Relaxed structures: CdGeAs2

In CdGeAs2, one As atom in 16 was replaced by Si, S or Te. All runs used one cell of 32 atoms, in which the atoms and the lattice relaxed.

CdGeAs2 (I-42d), relaxed in rev-vdW-DF2 (CP2K):
{"group": "I-42d", "cell": {"a": 6.078, "c": 11.452}, "sites": [["As", "8d", 0.2244, 0.25, 0.625], ["Cd", "4a", 0, 0, 0], ["Ge", "4b", 0, 0, 0.5]]}

Si substituting for As in CdGeAs2 (I-42d), 1 in 16, relaxed in r2SCAN (our DFT code):
32
Lattice="5.9526 -5.9833 -0.0177 5.9526 5.9833 -0.0177 5.9188 0 11.2974" pbc="T T T"
Ge 2.995 -2.999 0.001
Cd 11.9 -0.012 -0.015
Ge 2.977 2.991 -0.007
As 7.612 -1.483 1.382
As 4.292 1.48 1.396
As 10.282 1.505 1.423
As 7.62 4.469 1.391
Ge 2.927 0.032 2.832
Ge 8.938 0.001 2.813
Cd 5.937 2.997 2.811
Cd 6.024 -2.987 2.875
Si 7.428 -4.67 4.221
As 4.447 -1.332 4.211
As 10.409 -1.332 4.231
As 7.428 1.32 4.221
Cd 8.832 -2.987 5.567
Ge 5.918 0.001 5.629
Ge 11.929 0.032 5.61
Cd 8.92 2.997 5.631
As 10.527 -4.478 7.001
As 13.189 -1.514 7.033
As 10.564 1.48 7.046
As 7.244 -1.483 7.06
Ge 11.861 -2.999 8.441
Cd 14.861 -0.012 8.422
Ge 11.88 2.991 8.449
Cd 8.902 0.016 8.478
As 13.384 1.66 9.85
As 10.387 -1.673 9.87
As 7.391 1.66 9.89
As 10.387 4.311 9.87
Cd 11.873 0.016 11.262

Si substituting for As in CdGeAs2 (I-42d), 1 in 16, relaxed in PBEsol (our DFT code):
32
Lattice="5.9129 -5.9409 -0.017 5.9129 5.9409 -0.017 5.8809 0 11.3107" pbc="T T T"
Ge 2.974 -2.981 0
Cd 11.819 -0.013 -0.01
Ge 2.958 2.969 -0.005
As 7.542 -1.473 1.386
As 4.285 1.468 1.401
As 10.235 1.497 1.429
As 7.553 4.438 1.395
Ge 2.906 0.037 2.838
Ge 8.88 0.001 2.819
Cd 5.899 2.977 2.814
Cd 5.981 -2.965 2.876
Si 7.379 -4.611 4.227
As 4.415 -1.342 4.214
As 10.343 -1.342 4.239
As 7.379 1.33 4.227
Cd 8.777 -2.965 5.577
Ge 5.878 0.001 5.635
Ge 11.852 0.037 5.615
Cd 8.859 2.977 5.639
As 10.437 -4.444 7.008
As 13.118 -1.502 7.041
As 7.216 -1.473 7.067
As 10.473 1.468 7.053
Cd 14.765 -0.013 8.429
Ge 11.784 -2.981 8.453
Cd 8.841 0.014 8.49
Ge 11.8 2.969 8.458
As 10.32 -1.644 9.882
As 7.342 1.627 9.905
As 13.297 1.627 9.859
As 10.32 4.3 9.882
Cd 11.798 0.014 11.274

Si substituting for As in CdGeAs2 (I-42d), 1 in 16, relaxed in rev-vdW-DF2 (CP2K):
32
Lattice="6.0336 -6.07 -0.0196 6.0336 6.07 -0.0196 5.9964 0 11.4915" pbc="T T T"
Ge 3.039 -3.041 0.004
Ge 9.047 -3.037 -0.028
Cd 12.059 -0.013 -0.019
As 7.696 -1.501 1.402
As 4.361 1.5 1.426
As 7.701 4.532 1.416
As 10.448 1.53 1.452
Cd 6.12 -3.03 2.925
Ge 2.958 0.033 2.887
Ge 9.062 0.003 2.86
Cd 6.011 3.04 2.861
Si 7.528 -4.728 4.292
As 4.509 -1.372 4.277
As 10.547 -1.372 4.307
As 7.528 1.359 4.292
Cd 8.936 -3.03 5.659
Ge 5.994 0.003 5.724
Ge 12.098 0.033 5.697
Cd 9.045 3.04 5.723
As 10.641 -4.54 7.113
As 13.389 -1.538 7.149
As 7.36 -1.501 7.182
As 10.695 1.5 7.158
Ge 12.017 -3.041 8.581
Cd 9.025 0.023 8.62
Cd 15.065 -0.013 8.564
Ge 12.043 3.033 8.592
As 10.526 -1.676 10.038
As 13.568 1.663 10.019
As 10.526 4.388 10.038
As 7.485 1.663 10.057
Cd 12.028 0.023 11.456

S substituting for As in CdGeAs2 (I-42d), 1 in 16, relaxed in r2SCAN (our DFT code):
32
Lattice="5.9965 -5.9546 -0.046 5.9965 5.9546 -0.046 5.909 0 11.2976" pbc="T T T"
Cd 6.007 -5.94 -0.021
Ge 3.033 -2.975 0.001
As 4.433 1.536 1.318
As 7.678 -1.538 1.368
As 10.342 1.474 1.388
As 7.726 4.506 1.36
Cd 6.046 -3.003 2.849
Ge 8.966 -0.003 2.773
Ge 3.106 0.059 2.756
Cd 6.04 3.049 2.788
S 7.463 -4.814 4.196
As 4.489 -1.344 4.222
As 10.437 -1.344 4.17
As 7.463 1.311 4.196
Cd 8.879 -3.003 5.544
Ge 5.96 -0.003 5.62
Ge 11.82 0.059 5.636
Cd 8.885 3.049 5.604
As 10.58 -4.48 6.959
As 7.248 -1.538 7.024
As 13.196 -1.449 6.986
As 10.492 1.536 7.075
Ge 11.893 -2.975 8.392
Cd 14.915 0.014 8.367
Ge 11.901 2.977 8.448
Cd 8.876 -0.034 8.465
As 10.417 -1.668 9.845
As 13.439 1.654 9.828
As 10.417 4.332 9.845
As 7.395 1.654 9.862
Cd 11.958 -0.034 11.225
Ge 8.934 2.977 11.243

S substituting for As in CdGeAs2 (I-42d), 1 in 16, relaxed in PBEsol (our DFT code):
32
Lattice="5.9525 -5.9485 -0.0078 5.9525 5.9485 -0.0078 5.9376 0 11.3021" pbc="T T T"
Ge 3.008 -2.967 0.024
Cd 5.962 -0.029 0.01
As 7.6 -1.517 1.414
As 4.355 1.532 1.389
As 10.306 1.484 1.433
As 7.614 4.498 1.402
Ge 3.047 0.016 2.797
Ge 8.926 0 2.809
Cd 6 2.998 2.815
Cd 5.993 -2.983 2.868
S 7.435 -4.729 4.231
As 10.405 -1.351 4.199
As 7.435 1.326 4.231
As 4.465 -1.351 4.264
Cd 8.877 -2.983 5.595
Cd 8.87 2.998 5.648
Ge 5.944 0 5.654
Ge 11.823 0.016 5.666
As 10.517 -4.465 7.022
As 7.27 -1.517 7.049
As 13.209 -1.451 7.053
As 10.515 1.532 7.074
Ge 11.862 -2.967 8.439
Cd 8.908 -0.029 8.453
Cd 14.858 0.015 8.474
Ge 11.893 2.97 8.499
As 7.42 1.633 9.846
As 10.404 -1.631 9.883
As 13.387 1.633 9.919
As 10.404 4.334 9.883
Cd 5.95 0.015 11.291
Ge 8.914 2.97 11.266

S substituting for As in CdGeAs2 (I-42d), 1 in 16, relaxed in rev-vdW-DF2 (CP2K):
32
Lattice="6.072 -6.0701 -0.008 6.072 6.0701 -0.008 6.0566 0 11.4939" pbc="T T T"
Ge 3.066 -3.027 0.024
Cd 6.077 -0.024 0.01
As 7.75 -1.546 1.435
As 4.442 1.571 1.415
As 7.764 4.592 1.423
As 10.51 1.516 1.461
Ge 3.114 0.012 2.839
Cd 6.122 -3.051 2.918
Ge 9.107 -0.005 2.857
Cd 6.128 3.06 2.867
S 7.584 -4.833 4.303
As 4.556 -1.384 4.335
As 10.612 -1.384 4.272
As 7.584 1.346 4.303
Cd 9.046 -3.051 5.688
Ge 6.061 -0.005 5.749
Cd 9.041 3.06 5.74
Ge 12.054 0.012 5.768
As 10.731 -4.554 7.138
As 7.418 -1.546 7.172
As 13.476 -1.479 7.175
As 10.726 1.571 7.192
Ge 12.102 -3.027 8.582
Cd 9.091 -0.024 8.596
Cd 15.161 0.02 8.615
Ge 12.133 3.034 8.644
As 7.569 1.666 10.014
As 10.612 -1.665 10.05
As 13.656 1.666 10.086
As 10.612 4.424 10.05
Cd 12.136 -6.05 11.478
Ge 9.092 3.034 11.457

Te substituting for As in CdGeAs2 (I-42d), 1 in 16, relaxed in r2SCAN (our DFT code):
32
Lattice="6.0316 -6.0177 -0.0265 6.0316 6.0177 -0.0265 5.981 0 11.3956" pbc="T T T"
Cd 6.025 5.992 -0.008
As 4.449 1.534 1.346
As 7.748 -1.487 1.35
As 10.385 1.488 1.371
As 7.743 4.487 1.353
Cd 5.935 -2.849 2.679
Ge 3.169 -0.06 2.699
Ge 9.027 0.021 2.817
Cd 6.07 3.035 2.829
As 10.53 -1.345 4.205
Te 7.52 -4.68 4.25
As 4.511 -1.345 4.295
As 7.52 1.336 4.25
Ge 6.014 0.021 5.684
Cd 8.971 3.035 5.671
Cd 9.106 -2.849 5.821
Ge 11.872 -0.06 5.801
As 10.687 -4.53 7.103
As 13.329 -1.531 7.121
As 7.293 -1.487 7.15
As 10.592 1.534 7.154
Ge 12.02 -3.048 8.545
Cd 15.047 -0.026 8.482
Ge 12.009 2.996 8.533
Cd 8.976 -0.017 8.591
As 10.511 -1.705 9.948
As 13.542 1.645 9.892
As 10.511 4.336 9.948
As 7.48 1.645 10.004
Cd 12.046 -0.017 11.305
Ge 15.034 2.97 11.324
Ge 9.013 2.996 11.363

Te substituting for As in CdGeAs2 (I-42d), 1 in 16, relaxed in PBEsol (our DFT code):
32
Lattice="5.9934 -5.9817 -0.0258 5.9934 5.9817 -0.0258 5.9444 0 11.3812" pbc="T T T"
Cd 5.985 5.96 -0.014
As 7.684 -1.474 1.35
As 4.437 1.528 1.353
As 10.344 1.483 1.371
As 7.671 4.464 1.35
Cd 5.909 -2.836 2.687
Ge 3.149 -0.066 2.698
Ge 8.976 0.024 2.813
Cd 6.037 3.018 2.827
Te 7.473 -4.646 4.245
As 10.464 -1.361 4.197
As 7.473 1.343 4.245
As 4.482 -1.361 4.293
Ge 5.971 0.024 5.678
Cd 8.909 3.018 5.663
Cd 9.038 -2.836 5.804
Ge 11.798 -0.066 5.793
As 10.596 -4.499 7.094
As 7.263 -1.474 7.141
As 13.269 -1.517 7.115
As 10.51 1.528 7.137
Ge 11.943 -3.027 8.533
Cd 14.955 -0.022 8.479
Ge 11.937 2.976 8.523
Cd 8.927 -0.017 8.57
As 10.446 -1.672 9.936
As 13.456 1.614 9.889
As 10.446 4.326 9.936
As 7.435 1.614 9.983
Cd 11.964 -0.017 11.302
Ge 8.954 2.976 11.349
Ge 14.942 2.955 11.313

Te substituting for As in CdGeAs2 (I-42d), 1 in 16, relaxed in rev-vdW-DF2 (CP2K):
32
Lattice="6.1161 -6.1051 -0.0265 6.1161 6.1051 -0.0265 6.0655 0 11.5738" pbc="T T T"
Cd 6.107 6.087 -0.019
As 7.837 -1.5 1.37
As 10.553 1.513 1.393
As 4.52 1.559 1.38
As 7.824 4.558 1.37
Cd 6.032 -2.899 2.729
Ge 3.212 -0.073 2.746
Ge 9.16 0.021 2.86
Cd 6.164 3.075 2.874
Te 7.626 -4.737 4.317
As 10.679 -1.395 4.267
As 7.626 1.366 4.317
As 4.573 -1.395 4.366
Ge 6.092 0.021 5.773
Cd 9.088 3.075 5.76
Cd 9.221 -2.899 5.905
Ge 12.04 -0.073 5.887
As 10.815 -4.592 7.214
As 13.544 -1.547 7.237
As 7.416 -1.5 7.264
As 10.732 1.559 7.254
Cd 15.262 -0.018 8.627
Ge 12.188 -3.088 8.676
Cd 9.114 -0.011 8.717
Ge 12.183 3.041 8.665
As 10.659 -1.706 10.104
As 13.729 1.652 10.057
As 10.659 4.415 10.104
As 7.589 1.652 10.151
Cd 12.203 -0.011 11.491
Ge 9.135 3.041 11.543
Ge 15.246 3.017 11.505
